Relaxed structures: In2AlGaO6

Hydrostatic pressure was applied to In2AlGaO6. The atoms and the lattice relaxed at each pressure.

In2AlGaO6 (R3), at 3 GPa, relaxed in PBEsol (VASP):
{"group": "R3", "cell": {"a": 5.189, "c": 13.473}, "sites": [["Al", "3a", 0, 0, 0.6492], ["Ga", "3a", 0, 0, 0.1463], ["In", "3a", 0, 0, 0.3665], ["In", "3a", 0, 0, 0.8688], ["O", "9b", 0.0065, 0.615, 0.9129], ["O", "9b", 0.0216, 0.3987, 0.4102]]}

In2AlGaO6 (R3), at 6 GPa, relaxed in PBEsol (VASP):
{"group": "R3", "cell": {"a": 5.17, "c": 13.36}, "sites": [["Al", "3a", 0, 0, 0.3507], ["Ga", "3a", 0, 0, 0.8536], ["In", "3a", 0, 0, 0.1302], ["In", "3a", 0, 0, 0.6324], ["O", "9b", 0.059, 0.7194, 0.4208], ["O", "9b", 0.0661, 0.3547, 0.9235]]}

In2AlGaO6 (R3), at 9 GPa, relaxed in PBEsol (VASP):
{"group": "R3", "cell": {"a": 5.152, "c": 13.252}, "sites": [["Al", "3a", 0, 0, 0.6492], ["Ga", "3a", 0, 0, 0.1465], ["In", "3a", 0, 0, 0.3687], ["In", "3a", 0, 0, 0.8708], ["O", "9b", 0.0061, 0.613, 0.9121], ["O", "9b", 0.0212, 0.4002, 0.4095]]}

In2AlGaO6 (R3), at 12 GPa, relaxed in PBEsol (VASP):
{"group": "R3", "cell": {"a": 5.136, "c": 13.149}, "sites": [["Al", "3a", 0, 0, 0.3508], ["Ga", "3a", 0, 0, 0.8534], ["In", "3a", 0, 0, 0.1282], ["In", "3a", 0, 0, 0.6302], ["O", "9b", 0.0605, 0.7212, 0.4216], ["O", "9b", 0.0675, 0.3543, 0.9242]]}
